Relaxed structures: PtAl

Films of PtAl with (110) faces were cut to different thicknesses. Each has the bulk's composition, and bare surfaces. The in-plane lattice was held at the bulk's, and all atoms relaxed.

The (110) surface of PtAl (P4/mmm), 6.8 Å film, relaxed in PBE (VASP):
6
Lattice="2.84 0 0 0 4.559 0 0 0 17.5589" pbc="T T F"
Al 0 2.279 6.463
Pt 1.42 0 6.621
Al 0 0 8.779
Pt 1.42 2.279 8.779
Pt 1.42 0 10.938
Al 0 2.279 11.096

The (110) surface of PtAl (P4/mmm), 9.1 Å film, relaxed in PBE (VASP):
8
Lattice="2.84 0 0 0 4.559 0 0 0 19.8384" pbc="T T F"
Pt 1.42 0 6.519
Al 0 2.279 6.514
Al 0 0 8.645
Pt 1.42 2.279 8.94
Pt 1.42 0 10.899
Al 0 2.279 11.194
Al 0 0 13.324
Pt 1.42 2.279 13.319

The (110) surface of PtAl (P4/mmm), 11.4 Å film, relaxed in PBE (VASP):
10
Lattice="2.84 0 0 0 4.559 0 0 0 22.1178" pbc="T T F"
Al 0 2.279 6.479
Pt 1.42 0 6.56
Al 0 0 8.712
Pt 1.42 2.279 8.891
Pt 1.42 0 11.059
Al 0 2.279 11.059
Pt 1.42 2.279 13.227
Al 0 0 13.406
Pt 1.42 0 15.558
Al 0 2.279 15.639

The (110) surface of PtAl (P4/mmm), 13.7 Å film, relaxed in PBE (VASP):
12
Lattice="2.84 0 0 0 4.559 0 0 0 24.3973" pbc="T T F"
Pt 1.42 0 6.48
Al 0 2.279 6.5
Al 0 0 8.615
Pt 1.42 2.279 8.951
Pt 1.42 0 10.927
Al 0 2.279 11.19
Al 0 0 13.208
Pt 1.42 2.279 13.471
Pt 1.42 0 15.446
Al 0 2.279 15.783
Al 0 0 17.897
Pt 1.42 2.279 17.917
